Relaxed structures: Ge3Si

The amount of Sn in Ge3Si was varied, by putting it in place of one Si atom in cells of 32 and 16 atoms. In each cell the atoms and the lattice relaxed.

Ge3Si (Pmmn), relaxed in HSE06:
{"group": "Pmmn", "origin": 2, "cell": {"a": 3.975, "b": 7.949, "c": 5.605}, "sites": [["Ge", "2a", 0.25, 0.25, 0.1165], ["Ge", "4e", 0.25, 0.5018, 0.3722], ["Si", "2b", 0.25, 0.75, 0.1277]]}

Ge3Si (Pmmn), relaxed in PBEsol:
{"group": "Pmmn", "origin": 2, "cell": {"a": 3.97, "b": 7.939, "c": 5.586}, "sites": [["Ge", "2a", 0.25, 0.25, 0.1163], ["Ge", "4e", 0.25, 0.5018, 0.3721], ["Si", "2b", 0.25, 0.75, 0.1277]]}

Sn substituting for Si in Ge3Si (Pmmn), 12.5% Sn, relaxed in HSE06:
{"group": "Fmm2", "cell": {"a": 15.985, "b": 15.986, "c": 11.302}, "sites": [["Ge", "8b", 0.25, 0.25, 0.3166], ["Ge", "8c", 0, 0.1235, 0.4332], ["Ge", "8c", 0, 0.1335, 0.9417], ["Ge", "8d", 0.1227, 0, 0.1887], ["Ge", "8d", 0.1327, 0, 0.6806], ["Ge", "8d", 0.2475, 0, 0.3164], ["Ge", "16e", 0.1247, 0.2493, 0.6904], ["Ge", "16e", 0.127, 0.1264, 0.0634], ["Ge", "16e", 0.1273, 0.1261, 0.5587], ["Si", "4a", 0, 0, 0.311], ["Si", "8c", 0, 0.2476, 0.3117], ["Si", "16e", 0.2494, 0.1257, 0.9375], ["Sn", "4a", 0, 0, 0.8112]]}

Sn substituting for Si in Ge3Si (Pmmn), 12.5% Sn, relaxed in PBEsol:
{"group": "Fmm2", "cell": {"a": 15.954, "b": 15.956, "c": 11.279}, "sites": [["Ge", "8b", 0.25, 0.25, 0.3167], ["Ge", "8c", 0, 0.1235, 0.4332], ["Ge", "8c", 0, 0.1337, 0.9418], ["Ge", "8d", 0.1227, 0, 0.1887], ["Ge", "8d", 0.1329, 0, 0.6805], ["Ge", "8d", 0.2474, 0, 0.3166], ["Ge", "16e", 0.1247, 0.2493, 0.6904], ["Ge", "16e", 0.1271, 0.1264, 0.0635], ["Ge", "16e", 0.1273, 0.1262, 0.5586], ["Si", "4a", 0, 0, 0.3109], ["Si", "8c", 0, 0.2475, 0.3117], ["Si", "16e", 0.2494, 0.1258, 0.9374], ["Sn", "4a", 0, 0, 0.8112]]}

Sn substituting for Si in Ge3Si (Pmmn), 12.5% Sn, relaxed in r2SCAN:
{"group": "Fmm2", "cell": {"a": 15.964, "b": 15.965, "c": 11.286}, "sites": [["Ge", "8b", 0.25, 0.25, 0.3165], ["Ge", "8c", 0, 0.1235, 0.4333], ["Ge", "8c", 0, 0.1336, 0.9419], ["Ge", "8d", 0.1227, 0, 0.1887], ["Ge", "8d", 0.1327, 0, 0.6805], ["Ge", "8d", 0.2475, 0, 0.3163], ["Ge", "16e", 0.1247, 0.2493, 0.6904], ["Ge", "16e", 0.127, 0.1264, 0.0635], ["Ge", "16e", 0.1273, 0.1261, 0.5587], ["Si", "4a", 0, 0, 0.311], ["Si", "8c", 0, 0.2476, 0.3119], ["Si", "16e", 0.2494, 0.1258, 0.9374], ["Sn", "4a", 0, 0, 0.8113]]}

Sn substituting for Si in Ge3Si (Pmmn), 25% Sn, relaxed in HSE06:
16
Lattice="-4.0243 0 -5.6769 4.0243 0 -5.6769 0 -8.0536 0" pbc="T T T"
Ge -0.001 -5.987 -7.789
Ge -0.001 -2.066 -7.789
Si -0.018 -4.027 -6.371
Ge 0.111 0 -6.434
Ge -2.012 -4.027 -5.009
Ge 2.012 -4.027 -5.013
Si 2.012 0 -4.965
Sn -2.012 0 -4.949
Ge 2.012 -6.055 -3.57
Ge 2.012 -1.999 -3.57
Ge -2.012 -5.922 -3.495
Ge -2.012 -2.132 -3.495
Ge 0.001 -5.987 -2.112
Ge 0.001 -2.066 -2.112
Ge -0.111 0 -0.757
Si 0.018 -4.027 -0.694

Sn substituting for Si in Ge3Si (Pmmn), 25% Sn, relaxed in PBEsol:
16
Lattice="-4.0216 0 -5.6665 4.0216 0 -5.6665 0 -8.0282 0" pbc="T T T"
Ge -0.003 -5.967 -7.776
Ge -0.003 -2.061 -7.776
Si -0.019 -4.014 -6.357
Ge 0.113 0 -6.422
Ge -2.011 -4.014 -5.004
Ge 2.011 -4.014 -5.01
Si 2.011 0 -4.959
Sn -2.011 0 -4.94
Ge 2.011 -6.036 -3.565
Ge 2.011 -1.993 -3.565
Ge -2.011 -5.899 -3.481
Ge -2.011 -2.129 -3.481
Ge 0.003 -5.967 -2.109
Ge 0.003 -2.061 -2.109
Ge -0.113 0 -0.755
Si 0.019 -4.014 -0.69

Sn substituting for Si in Ge3Si (Pmmn), 25% Sn, relaxed in r2SCAN:
16
Lattice="-4.0195 0 -5.669 4.0195 0 -5.669 0 -8.0438 0" pbc="T T T"
Ge 0 -5.979 -7.778
Ge 0 -2.065 -7.778
Si -0.019 -4.022 -6.361
Ge 0.112 0 -6.428
Ge -2.01 -4.022 -5
Ge 2.01 -4.022 -5.006
Si 2.01 0 -4.961
Sn -2.01 0 -4.943
Ge 2.01 -6.048 -3.565
Ge 2.01 -1.996 -3.565
Ge -2.01 -5.913 -3.488
Ge -2.01 -2.131 -3.488
Ge 0 -5.979 -2.109
Ge 0 -2.065 -2.109
Ge -0.112 0 -0.759
Si 0.019 -4.022 -0.692
